Relaxed structures: Ge3Si3N8

In Ge3Si3N8, every Ge atom was replaced by Zr or Hf. Each began in the structure of Ge3Si3N8, and the atoms and the lattice relaxed within its symmetry.

Zr3Si3N8 (P31c), relaxed in PBEsol (VASP):
{"group": "P31c", "cell": {"a": 8.445, "c": 6.105}, "sites": [["N", "2a", 0, 0, 0.4852], ["N", "2b", "1/3", "2/3", 0.5779], ["N", "6c", 0.0186, 0.7135, 0.7296], ["N", "6c", 0.0707, 0.3706, 0.9902], ["Si", "6c", 0.0645, 0.8313, 0.9877], ["Zr", "6c", 0.0817, 0.4977, 0.7036]]}

Hf3Si3N8 (P31c), relaxed in PBEsol (VASP):
{"group": "P31c", "cell": {"a": 8.397, "c": 6.079}, "sites": [["Hf", "6c", 0.0807, 0.5007, 0.702], ["N", "2a", 0, 0, 0.4872], ["N", "2b", "1/3", "2/3", 0.5817], ["N", "6c", 0.0143, 0.7099, 0.7319], ["N", "6c", 0.0695, 0.3734, 0.9865], ["Si", "6c", 0.0675, 0.8323, 0.9886]]}

Hf3Si3N8 (P31c), held on the lattice of Ge3Si3N8, relaxed in r2SCAN (VASP):
{"group": "P31c", "cell": {"a": 7.957, "c": 5.785}, "sites": [["Hf", "6c", 0.0933, 0.4931, 0.7058], ["N", "2a", 0, 0, 0.4757], ["N", "2b", "1/3", "2/3", 0.5173], ["N", "6c", 0.0497, 0.729, 0.717], ["N", "6c", 0.1088, 0.4052, 0.0242], ["Si", "6c", 0.0635, 0.8247, 0.9873]]}

Hf3Si3N8 (P31c), held on the lattice of Ge3Si3N8, relaxed in PBEsol (VASP):
{"group": "P31c", "cell": {"a": 7.97, "c": 5.795}, "sites": [["Hf", "6c", 0.0942, 0.4923, 0.7064], ["N", "2a", 0, 0, 0.4744], ["N", "2b", "1/3", "2/3", 0.5168], ["N", "6c", 0.0534, 0.7301, 0.7153], ["N", "6c", 0.1109, 0.4072, 0.0265], ["Si", "6c", 0.063, 0.8238, 0.9868]]}
